Relaxed structures: RuZn3

The outermost plane of Zn on both faces of a (100) film of RuZn3 was replaced by Li, Ag or Cd. The film has 32 atoms in its cell. They relaxed, at the in-plane lattice that an earlier step gave it.

A (100) film of RuZn3, about 7 Å thick, relaxed in PBEsol:
32
Lattice="15.311 0 0 0 3.7231 0 0 0 18.5838" pbc="T T F"
Zn 7.655 0 6.305
Zn 0 0 6.425
Zn 4.088 0 6.487
Zn 11.223 0 6.487
Zn 2.203 1.862 6.538
Zn 13.108 1.862 6.538
Ru 5.876 1.862 6.714
Ru 9.434 1.862 6.714
Ru 1.797 0 8.245
Ru 13.514 0 8.245
Zn 0 1.862 8.198
Zn 3.891 1.862 8.399
Zn 11.42 1.862 8.399
Zn 5.769 0 8.475
Zn 9.542 0 8.475
Zn 7.655 1.862 8.458
Zn 0 0 10.126
Zn 1.886 1.862 10.109
Zn 13.425 1.862 10.109
Zn 3.765 0 10.185
Zn 11.546 0 10.185
Ru 5.859 1.862 10.339
Ru 9.452 1.862 10.339
Zn 7.655 0 10.386
Ru 1.779 0 11.87
Ru 13.532 0 11.87
Zn 5.452 0 12.046
Zn 9.859 0 12.046
Zn 3.568 1.862 12.097
Zn 11.743 1.862 12.097
Zn 7.655 1.862 12.159
Zn 0 1.862 12.279

A (100) film of RuZn3, about 7 Å thick, relaxed in r2SCAN:
32
Lattice="15.311 0 0 0 3.7231 0 0 0 18.5838" pbc="T T F"
Zn 7.655 0 6.258
Zn 0 0 6.409
Zn 4.081 0 6.465
Zn 11.23 0 6.465
Zn 2.204 1.862 6.525
Zn 13.107 1.862 6.525
Ru 5.873 1.862 6.682
Ru 9.438 1.862 6.682
Ru 1.788 0 8.246
Ru 13.523 0 8.246
Zn 0 1.862 8.195
Zn 3.888 1.862 8.392
Zn 7.655 1.862 8.434
Zn 11.423 1.862 8.392
Zn 5.764 0 8.46
Zn 9.547 0 8.46
Zn 0 0 10.15
Zn 1.891 1.862 10.124
Zn 13.42 1.862 10.124
Zn 3.768 0 10.192
Zn 11.543 0 10.192
Ru 5.867 1.862 10.338
Ru 9.443 1.862 10.338
Zn 7.655 0 10.388
Ru 1.782 0 11.901
Ru 13.529 0 11.901
Zn 5.451 0 12.058
Zn 9.859 0 12.058
Zn 3.574 1.862 12.119
Zn 11.737 1.862 12.119
Zn 7.655 1.862 12.175
Zn 0 1.862 12.326

A (100) film of RuZn3, about 7 Å thick, with Li for the outermost Zn, spin-polarized, relaxed in PBEsol:
32
Lattice="15.311 0 0 0 3.7231 0 0 0 18.9739" pbc="T T F"
Li 0 0 6.379
Li 4.112 0 6.504
Li 7.655 0 6.481
Li 11.199 0 6.504
Zn 2.161 1.862 6.801
Zn 13.15 1.862 6.801
Ru 5.896 1.862 7.048
Ru 9.415 1.862 7.048
Zn 0 1.862 8.272
Ru 1.845 0 8.408
Ru 13.466 0 8.408
Zn 3.898 1.862 8.591
Zn 11.413 1.862 8.591
Zn 5.751 0 8.677
Zn 9.56 0 8.677
Zn 7.655 1.862 8.76
Zn 0 0 10.214
Zn 1.905 1.862 10.297
Zn 13.406 1.862 10.297
Zn 3.757 0 10.383
Zn 11.554 0 10.383
Ru 5.811 1.862 10.566
Ru 9.5 1.862 10.566
Zn 7.655 0 10.701
Ru 1.759 0 11.925
Ru 13.552 0 11.925
Zn 5.494 0 12.173
Zn 9.817 0 12.173
Li 0 1.862 12.493
Li 3.543 1.862 12.469
Li 11.768 1.862 12.469
Li 7.655 1.862 12.595

A (100) film of RuZn3, about 7 Å thick, with Li for the outermost Zn, spin-polarized, relaxed in r2SCAN (doubtful):
32
Lattice="15.311 0 0 0 3.7231 0 0 0 18.9739" pbc="T T F"
Li 0 0 6.313
Li 4.048 0 6.401
Li 7.655 0 6.403
Li 11.263 0 6.401
Zn 2.109 1.862 6.782
Zn 13.202 1.862 6.782
Ru 5.857 1.862 6.946
Ru 9.454 1.862 6.946
Zn 0 1.862 8.302
Ru 1.843 0 8.441
Ru 13.468 0 8.441
Zn 5.739 0 8.612
Zn 9.572 0 8.612
Zn 3.887 1.862 8.579
Zn 11.424 1.862 8.579
Zn 7.655 1.862 8.677
Zn 0 0 10.297
Zn 3.769 0 10.395
Zn 11.542 0 10.395
Zn 1.917 1.862 10.362
Zn 13.394 1.862 10.362
Ru 5.812 1.862 10.533
Ru 9.499 1.862 10.533
Zn 7.655 0 10.672
Ru 1.798 0 12.028
Ru 13.513 0 12.028
Zn 5.547 0 12.192
Zn 9.764 0 12.192
Li 0 1.862 12.571
Li 3.608 1.862 12.573
Li 11.703 1.862 12.573
Li 7.655 1.862 12.661

A (100) film of RuZn3, about 7 Å thick, with Ag for the outermost Zn, spin-polarized, relaxed in PBEsol:
32
Lattice="15.311 0 0 0 3.7231 0 0 0 18.9739" pbc="T T F"
Ag 3.71 0 6.438
Ag 11.601 0 6.438
Ag 0 0 6.467
Ag 7.655 0 6.477
Zn 1.889 1.862 6.765
Ru 5.682 1.862 6.845
Ru 9.629 1.862 6.845
Zn 13.422 1.862 6.765
Zn 5.698 0 8.518
Zn 9.612 0 8.518
Zn 0 1.862 8.545
Zn 7.655 1.862 8.476
Ru 1.848 0 8.62
Ru 13.463 0 8.62
Zn 3.803 1.862 8.552
Zn 11.508 1.862 8.552
Zn 3.853 0 10.422
Zn 7.655 0 10.429
Zn 11.458 0 10.422
Ru 5.807 1.862 10.354
Ru 9.504 1.862 10.354
Zn 0 0 10.498
Zn 1.957 1.862 10.455
Zn 13.354 1.862 10.455
Ru 1.974 0 12.128
Ru 13.337 0 12.128
Zn 5.767 0 12.209
Zn 9.544 0 12.209
Ag 0 1.862 12.497
Ag 3.945 1.862 12.536
Ag 7.655 1.862 12.507
Ag 11.366 1.862 12.536

A (100) film of RuZn3, about 7 Å thick, with Ag for the outermost Zn, spin-polarized, relaxed in r2SCAN (doubtful):
32
Lattice="15.311 0 0 0 3.7231 0 0 0 18.9739" pbc="T T F"
Ag 0 0 6.385
Ag 3.673 0 6.363
Ag 7.655 0 6.352
Ag 11.638 0 6.363
Zn 1.867 1.862 6.751
Ru 5.658 1.862 6.78
Ru 9.653 1.862 6.78
Zn 13.444 1.862 6.751
Zn 7.655 1.862 8.422
Zn 5.693 0 8.478
Zn 9.618 0 8.478
Ru 1.834 0 8.624
Ru 13.477 0 8.624
Zn 0 1.862 8.559
Zn 3.8 1.862 8.556
Zn 11.511 1.862 8.556
Zn 3.855 0 10.418
Zn 7.655 0 10.415
Zn 11.456 0 10.418
Ru 5.822 1.862 10.35
Ru 9.489 1.862 10.35
Zn 1.963 1.862 10.495
Zn 13.348 1.862 10.495
Zn 0 0 10.552
Ru 1.997 0 12.194
Zn 5.789 0 12.222
Zn 9.522 0 12.222
Ru 13.314 0 12.194
Ag 0 1.862 12.622
Ag 3.983 1.862 12.611
Ag 7.655 1.862 12.589
Ag 11.328 1.862 12.611

A (100) film of RuZn3, about 7 Å thick, with Cd for the outermost Zn, spin-polarized, relaxed in PBEsol:
32
Lattice="15.311 0 0 0 3.7231 0 0 0 18.9739" pbc="T T F"
Cd 7.655 0 6.047
Cd 3.827 0 6.262
Cd 11.484 0 6.262
Cd 0 0 6.379
Zn 1.931 1.862 6.845
Ru 5.749 1.862 6.777
Ru 9.562 1.862 6.777
Zn 13.38 1.862 6.845
Zn 7.655 1.862 8.412
Zn 5.692 0 8.473
Zn 9.619 0 8.473
Zn 0 1.862 8.616
Zn 3.807 1.862 8.569
Zn 11.504 1.862 8.569
Ru 1.784 0 8.698
Ru 13.527 0 8.698
Ru 5.871 1.862 10.276
Ru 9.44 1.862 10.276
Zn 3.848 0 10.405
Zn 7.655 0 10.358
Zn 11.463 0 10.405
Zn 1.964 1.862 10.501
Zn 13.347 1.862 10.501
Zn 0 0 10.562
Zn 5.725 0 12.129
Zn 9.586 0 12.129
Ru 1.907 0 12.197
Ru 13.404 0 12.197
Cd 7.655 1.862 12.595
Cd 3.828 1.862 12.712
Cd 11.483 1.862 12.712
Cd 0 1.862 12.927

A (100) film of RuZn3, about 7 Å thick, with Cd for the outermost Zn, spin-polarized, relaxed in r2SCAN (doubtful):
32
Lattice="15.311 0 0 0 3.7231 0 0 0 18.9739" pbc="T T F"
Cd 7.655 0 5.974
Cd 3.756 0 6.174
Cd 11.555 0 6.174
Cd 0 0 6.373
Ru 5.708 1.862 6.662
Ru 9.603 1.862 6.662
Zn 1.903 1.862 6.877
Zn 13.408 1.862 6.877
Zn 7.655 1.862 8.306
Zn 5.673 0 8.385
Zn 9.638 0 8.385
Zn 3.795 1.862 8.557
Zn 11.516 1.862 8.557
Zn 0 1.862 8.697
Ru 1.774 0 8.768
Ru 13.537 0 8.768
Ru 5.881 1.862 10.206
Ru 9.43 1.862 10.206
Zn 7.655 0 10.277
Zn 3.861 0 10.416
Zn 11.45 0 10.416
Zn 1.983 1.862 10.589
Zn 13.328 1.862 10.589
Zn 0 0 10.667
Zn 5.752 0 12.097
Zn 9.559 0 12.097
Ru 1.947 0 12.312
Ru 13.364 0 12.312
Cd 7.655 1.862 12.601
Cd 3.9 1.862 12.8
Cd 11.411 1.862 12.8
Cd 0 1.862 13
